Relaxed structures: PdAg2F5

One point defect at a time was put into PdAg2F5: F vacancy (site 3 of 3); Pd vacancy; Ag vacancy. The perfect cell has 32 atoms. Its lattice was held, and the atoms relaxed.

PdAg2F5 (P-1), relaxed in r2SCAN:
{"group": "P-1", "cell": {"a": 5.47, "b": 6.101, "c": 8.274, "alpha": 110.36, "beta": 90.0, "gamma": 116.63}, "sites": [["Ag", "2i", 0.332, 0.7091, 0.6767], ["Ag", "2i", 0.3773, 0.7093, 0.177], ["F", "2i", 0.0775, 0.9999, 0.7505], ["F", "2i", 0.102, 0.7143, 0.4058], ["F", "2i", 0.1169, 0.7276, 0.954], ["F", "2i", 0.3875, 0.2856, 0.0944], ["F", "2i", 0.3895, 0.2726, 0.5466], ["Pd", "1a", 0, 0, 0], ["Pd", "1b", 0, 0, 0.5]]}

PdAg2F5 (P-1), relaxed in PBEsol:
{"group": "P-1", "cell": {"a": 5.482, "b": 6.088, "c": 8.218, "alpha": 110.0, "beta": 90.0, "gamma": 116.76}, "sites": [["Ag", "2i", 0.3358, 0.7161, 0.6821], ["Ag", "2i", 0.3804, 0.7163, 0.1824], ["F", "2i", 0.0832, 0.7036, 0.3983], ["F", "2i", 0.0906, 0.0001, 0.7504], ["F", "2i", 0.1327, 0.7402, 0.9631], ["F", "2i", 0.3794, 0.2964, 0.1021], ["F", "2i", 0.3925, 0.2601, 0.5373], ["Pd", "1a", 0, 0, 0], ["Pd", "1b", 0, 0, 0.5]]}

PdAg2F5 (P-1), relaxed in r2SCAN+D3(BJ)-ATM:
{"group": "P-1", "cell": {"a": 5.445, "b": 6.067, "c": 8.271, "alpha": 110.5, "beta": 90.0, "gamma": 116.66}, "sites": [["Ag", "2i", 0.3331, 0.7098, 0.6765], ["Ag", "2i", 0.3768, 0.71, 0.1768], ["F", "2i", 0.0742, 0, 0.7504], ["F", "2i", 0.1048, 0.7144, 0.407], ["F", "2i", 0.1149, 0.7243, 0.9516], ["F", "2i", 0.3903, 0.2855, 0.0932], ["F", "2i", 0.3907, 0.2759, 0.5488], ["Pd", "1a", 0, 0, 0], ["Pd", "1b", 0, 0, 0.5]]}

A neutral F vacancy (site 3 of 3) in PdAg2F5 (P-1), 32-atom cell, spin-polarized, relaxed in PBEsol (doubtful):
31
Lattice="5.4355 -2.741 -0.0429 2.3477 2.741 7.5725 -5.4355 -8.2229 0.0429" pbc="T T T"
Pd 5.422 -2.743 0.01
F -4.147 -6.761 0.231
F 1.237 -3.869 0.163
F 1.356 -6.582 0.718
F 1.271 -1.144 0.99
Ag -2.089 -8.282 1.247
Ag 3.326 -5.51 1.599
F -0.874 -5.153 1.916
F 4.697 -1.951 2.144
Ag 0.615 -8.184 2.218
Ag 0.614 -2.961 2.369
F -2.947 -6.835 2.957
F 2.301 -4.2 3.187
F 2.498 -6.945 3.494
Pd -1.645 -5.635 3.789
Pd 4.126 -2.571 3.945
F -0.204 -1.46 3.912
F -0.34 -7.082 4.04
F 3.007 -0.975 4.091
F -0.397 -4.38 4.613
Ag 1.77 -5.364 5.116
Ag 1.294 0.362 5.058
F -2.461 -6.087 5.64
F 3.475 -3.251 5.668
Ag 4.833 -0.432 5.783
Ag -0.949 -2.65 6.116
F 1.023 -7.036 6.739
F 1.021 -1.445 6.71
F 1.157 -4.149 7.175
Pd 2.364 -2.631 7.505
F 6.455 -1.452 7.451

A neutral F vacancy (site 3 of 3) in PdAg2F5 (P-1), 32-atom cell, spin-polarized, relaxed in r2SCAN+D3(BJ)-ATM:
31
Lattice="5.4213 -2.7227 -0.0793 2.2911 2.7227 7.577 -5.4213 -8.1681 0.0793" pbc="T T T"
Pd -0.005 -0.016 0.025
F 1.3 -3.888 0.167
F -4.094 -6.756 0.296
F 1.363 -6.623 0.633
F 1.239 -1.212 0.945
Ag -2.117 -8.254 1.33
Ag 3.323 -5.472 1.534
F -0.86 -4.83 1.904
F 4.704 -2.046 2.003
Ag 0.619 -8.135 2.249
Ag 0.654 -2.887 2.466
F -2.965 -6.778 3.014
F 2.311 -4.238 3.157
F 2.444 -6.91 3.574
F 2.837 -1.043 3.724
Pd 4.046 -2.558 3.84
Pd -1.647 -5.586 3.857
F -0.334 -7.051 4.068
F -0.191 -1.407 4.06
F -0.415 -4.303 4.692
Ag 1.267 0.33 5.034
Ag 1.73 -5.291 5.14
F 3.332 -3.109 5.613
F -2.414 -6.375 5.787
Ag 4.615 -0.322 5.802
Ag -0.982 -2.578 6.208
F 1.019 -6.939 6.746
F 1.003 -1.374 6.776
F 1.063 -4.105 7.24
F 6.342 -1.408 7.328
Pd 2.32 -2.623 7.52

A neutral Pd vacancy in PdAg2F5 (P-1), 32-atom cell, spin-polarized, relaxed in r2SCAN:
{"group": "P-1", "cell": {"a": 6.101, "b": 8.4, "c": 9.852, "alpha": 65.27, "beta": 83.01, "gamma": 84.73}, "sites": [["Ag", "2i", 0.0846, 0.7786, 0.4271], ["Ag", "2i", 0.1645, 0.7663, 0.855], ["Ag", "2i", 0.2936, 0.3286, 0.6495], ["Ag", "2i", 0.4046, 0.087, 0.1015], ["F", "2i", 0.038, 0.5322, 0.6687], ["F", "2i", 0.0548, 0.9916, 0.2061], ["F", "2i", 0.19, 0.3592, 0.1156], ["F", "2i", 0.2296, 0.8758, 0.5937], ["F", "2i", 0.2556, 0.6905, 0.0896], ["F", "2i", 0.2732, 0.2229, 0.413], ["F", "2i", 0.3316, 0.156, 0.8806], ["F", "2i", 0.3457, 0.5461, 0.3904], ["F", "2i", 0.4237, 0.5731, 0.8219], ["F", "2i", 0.4847, 0.9283, 0.3364], ["Pd", "1f", 0.5, 0, 0.5], ["Pd", "2i", 0.2713, 0.4571, 0.2466]]}

A neutral Pd vacancy in PdAg2F5 (P-1), 32-atom cell, spin-polarized, relaxed in PBEsol:
{"group": "P-1", "cell": {"a": 6.088, "b": 8.389, "c": 9.857, "alpha": 64.98, "beta": 83.29, "gamma": 84.47}, "sites": [["Ag", "2i", 0.0828, 0.7775, 0.4234], ["Ag", "2i", 0.1878, 0.7773, 0.8477], ["Ag", "2i", 0.2994, 0.329, 0.6456], ["Ag", "2i", 0.3946, 0.0883, 0.1021], ["F", "2i", 0.0389, 0.9876, 0.2059], ["F", "2i", 0.0478, 0.5389, 0.6585], ["F", "2i", 0.1738, 0.3413, 0.1279], ["F", "2i", 0.2226, 0.6846, 0.0855], ["F", "2i", 0.2311, 0.8734, 0.5934], ["F", "2i", 0.2767, 0.2229, 0.4226], ["F", "2i", 0.3421, 0.5507, 0.385], ["F", "2i", 0.3531, 0.1609, 0.8755], ["F", "2i", 0.4376, 0.5759, 0.8265], ["F", "2i", 0.473, 0.9316, 0.3364], ["Pd", "1f", 0.5, 0, 0.5], ["Pd", "2i", 0.2587, 0.453, 0.2486]]}

A neutral Pd vacancy in PdAg2F5 (P-1), 32-atom cell, spin-polarized, relaxed in r2SCAN+D3(BJ)-ATM:
{"group": "P-1", "cell": {"a": 6.067, "b": 8.371, "c": 9.804, "alpha": 65.48, "beta": 83.09, "gamma": 85.02}, "sites": [["Ag", "2i", 0.0829, 0.7793, 0.4273], ["Ag", "2i", 0.1623, 0.7663, 0.8571], ["Ag", "2i", 0.2927, 0.3302, 0.6517], ["Ag", "2i", 0.4079, 0.0868, 0.1024], ["F", "2i", 0.039, 0.5343, 0.6707], ["F", "2i", 0.0567, 0.991, 0.2053], ["F", "2i", 0.1928, 0.362, 0.1109], ["F", "2i", 0.2273, 0.8767, 0.5954], ["F", "2i", 0.2588, 0.6922, 0.0915], ["F", "2i", 0.2718, 0.2202, 0.409], ["F", "2i", 0.3262, 0.1545, 0.8824], ["F", "2i", 0.3438, 0.5431, 0.3931], ["F", "2i", 0.4205, 0.5723, 0.8215], ["F", "2i", 0.4856, 0.9227, 0.3385], ["Pd", "1f", 0.5, 0, 0.5], ["Pd", "2i", 0.2723, 0.4567, 0.2458]]}

A neutral Ag vacancy in PdAg2F5 (P-1), 32-atom cell, relaxed in r2SCAN:
31
Lattice="5.4537 -2.7348 -0.065 2.3249 2.7348 7.5944 -5.4537 -8.2043 0.065" pbc="T T T"
Pd 0.003 0.002 0.016
F -4.085 -6.877 0.425
F 1.331 -6.795 0.444
F 1.305 -4.079 0.416
F 1.279 -1.382 0.555
Ag 3.277 -5.569 1.302
Ag -2.178 -8.185 1.397
F -0.731 -5.302 1.936
F 4.673 -2.669 1.868
Ag 0.548 -2.776 2.44
F 2.574 -4.073 3.111
F -2.741 -6.865 3.318
F 2.703 -6.764 3.299
F 2.543 -1.373 3.302
Pd 3.856 -2.743 3.759
Pd -1.518 -5.456 3.854
F -0.297 -1.388 4.294
F -0.254 -6.803 4.442
F -0.235 -4.084 4.422
F 5.095 -1.438 4.478
Ag 1.761 -5.493 5.112
Ag 1.719 0.124 5.102
F 3.023 -2.887 5.633
F -2.372 -5.564 5.733
Ag 4.475 0.07 6.216
Ag -0.986 -2.701 6.301
F 1.033 -1.365 7.014
F 1.045 -6.826 7.086
F 1.031 -4.115 7.111
F 6.44 -1.366 7.131
Pd 2.327 -2.732 7.575

A neutral Ag vacancy in PdAg2F5 (P-1), 32-atom cell, relaxed in PBEsol:
31
Lattice="5.4355 -2.741 -0.0429 2.3477 2.741 7.5725 -5.4355 -8.2229 0.0429" pbc="T T T"
Pd 5.425 -2.735 -0.02
F -4.079 -6.87 0.318
F 1.295 -4.042 0.262
F 1.369 -6.757 0.495
F 1.262 -1.339 0.657
Ag 3.301 -5.619 1.316
Ag -2.204 -8.254 1.398
F -0.657 -5.172 1.933
F 4.632 -2.483 1.877
Ag 0.523 -2.838 2.406
F 2.553 -4.011 2.968
F -2.698 -6.825 3.216
F 2.767 -6.725 3.363
F 2.554 -1.332 3.413
Pd -1.468 -5.462 3.845
Pd 3.839 -2.76 3.751
F -0.328 -1.457 4.151
F -0.233 -6.854 4.389
F -0.177 -4.144 4.513
F 5.094 -1.542 4.599
Ag 1.802 -5.482 5.133
Ag 1.769 0.188 5.099
F 2.996 -3.103 5.598
F -2.354 -5.718 5.708
Ag 4.462 0.122 6.18
Ag -0.974 -2.664 6.258
F 1.043 -1.423 6.912
F 1.051 -6.882 6.982
F 1.069 -4.163 7.226
F 6.446 -1.396 7.225
Pd 2.357 -2.739 7.54

A neutral Ag vacancy in PdAg2F5 (P-1), 32-atom cell, relaxed in r2SCAN+D3(BJ)-ATM:
31
Lattice="5.4213 -2.7227 -0.0793 2.2911 2.7227 7.577 -5.4213 -8.1681 0.0793" pbc="T T T"
Pd 0.01 0.004 0.019
F -4.051 -6.838 0.449
F 1.321 -6.778 0.444
F 1.296 -4.061 0.444
F 1.29 -1.378 0.543
Ag 3.258 -5.54 1.295
Ag -2.139 -8.134 1.405
F -0.76 -5.312 1.926
F 4.651 -2.678 1.858
Ag 0.539 -2.748 2.437
F 2.551 -4.062 3.122
F -2.768 -6.841 3.323
F 2.649 -6.74 3.268
F 2.523 -1.363 3.279
Pd 3.835 -2.726 3.747
Pd -1.539 -5.436 3.843
F -0.288 -1.378 4.308
F -0.275 -6.782 4.432
F -0.252 -4.062 4.393
F 5.075 -1.412 4.442
Ag 1.73 -5.481 5.093
Ag 1.708 0.114 5.103
F 3.011 -2.838 5.624
F -2.378 -5.517 5.728
Ag 4.428 0.055 6.199
Ag -1.006 -2.696 6.287
F 1.004 -1.352 7.001
F 1.014 -6.79 7.083
F 1.006 -4.101 7.062
F 6.382 -1.364 7.103
Pd 2.291 -2.722 7.558
